Relaxed structures: VMoS2Se2

One point defect at a time was put into VMoS2Se2: Se vacancy; Mo vacancy; Mo-on-V antisite. The perfect cell has 24 atoms. Its lattice was held, and the atoms relaxed.

A neutral Se vacancy in VMoS2Se2 (P-6m2), 24-atom cell, spin-polarized, relaxed in PBE+D3(BJ) (GPAW):
{"group": "P3m1", "cell": {"a": 6.416, "c": 12.243}, "sites": [["Mo", "1a", 0, 0, 0.0007], ["Mo", "3d", 0.0001, 0.5001, 0.0003], ["S", "1c", "2/3", "1/3", 0.1265], ["S", "1c", "2/3", "1/3", 0.8743], ["S", "3d", 0.1662, 0.3323, 0.874], ["S", "3d", 0.1667, 0.3333, 0.1268], ["Se", "1a", 0, 0, 0.5937], ["Se", "3d", 0.5006, 0.0012, 0.6405], ["Se", "3d", 0.5015, 0.003, 0.3663], ["V", "1c", "2/3", "1/3", 0.5028], ["V", "3d", 0.1884, 0.3769, 0.5036]]}

A neutral Mo vacancy in VMoS2Se2 (P-6m2), 24-atom cell, spin-polarized, relaxed in PBE+D3(BJ) (GPAW):
{"group": "P-6m2", "cell": {"a": 6.416, "c": 12.243}, "sites": [["Mo", "3j", 0.0085, 0.5043, 0], ["S", "2i", "2/3", "1/3", 0.1244], ["S", "6n", 0.1699, 0.3398, 0.1253], ["Se", "2g", 0, 0, 0.3673], ["Se", "6n", 0.5001, 0.0001, 0.3671], ["V", "1f", "2/3", "1/3", 0.5], ["V", "3k", 0.1667, 0.3334, 0.5]]}

A neutral Mo-on-V antisite in VMoS2Se2 (P-6m2), 24-atom cell, spin-polarized, relaxed in PBE+D3(BJ) (GPAW):
{"group": "P-6m2", "cell": {"a": 6.416, "c": 12.243}, "sites": [["Mo", "1b", 0, 0, 0.5], ["Mo", "1c", "1/3", "2/3", 0], ["Mo", "3j", 0.3333, 0.1667, 0], ["S", "2g", 0, 0, 0.1264], ["S", "6n", 0.0003, 0.5001, 0.1263], ["Se", "2h", "1/3", "2/3", 0.3684], ["Se", "6n", 0.3389, 0.1695, 0.3653], ["V", "3k", 0.5013, 0.0026, 0.5]]}
